In3GaSe3S3 (P1)

This crystal was derived from In3GaS6 (R3; itself made from In2S3 by substitution) by replacing 50% of the S by Se in an ordered pattern.

How was it computed?
We optimised the atoms and lattice with plane-wave PBE in VASP. For comparison we relaxed it with the machine-learned potential MACE-MPA-0.

Computing times, on virtual CPUs of a shared server
Method | k-points | One run
PBE (VASP) | 6×6×6 | not given
r2SCAN (GPAW) | 6×6×6 | 20 min on 8 CPUs
MACE-MPA-0 | n/a | under 1 s on 1 CPU
One run is the wall time to compute the 10-atom cell from scratch, at fixed geometry with those k-points, plus any analysis of its bands, orbitals and charges, which differs between methods.

The density of states is a broadened average over interpolated bands, and can be 20% or more from the value at the Fermi level itself. The orbitals' densities at the program's own Fermi level add up to more than the PBE density of states. Two such values in three are over 10% too low, and some by half. The formation energy's elemental references include the S8 molecule.

Where are the atoms?
The crystal is triclinic (P1). Its primitive cell in extended XYZ format, in Å:
10
Lattice="3.3061 -1.905 5.9819 -0.1167 3.9028 6.0768 -3.4901 -1.8763 6.0938" pbc="T T T"
S 2.303 0.301 7.561
S -1.51 1.934 7.634
S 0.931 2.215 10.556
Se -1.08 -2.114 7.586
Se -2.581 -0.039 10.552
Se 1.151 -2.026 10.547
Ga -0.502 0.065 15.522
In -0.061 0.109 11.693
In -0.04 0.184 6.508
In -0.114 -0.021 2.604

What does the calculation predict?
Method | Formation energy (eV/atom) | Volume per atom (Å³) | Bulk modulus (GPa) | Density of states within 0.4 eV of E_F (states/eV per atom)
PBE | −0.464 | 23.82 | n/a | 0.03
MACE-MPA-0 | −0.466 | 23.66 | 62 | n/a

It has no band gap in PBE.

What is known of its stability?
At 0 K, MACE-MPA-0 finds no imaginary vibration in a supercell of 80 atoms. Its PBE energy of mixing from In3GaS6 and In3GaSe6 in the R3 structure is +6 meV/atom.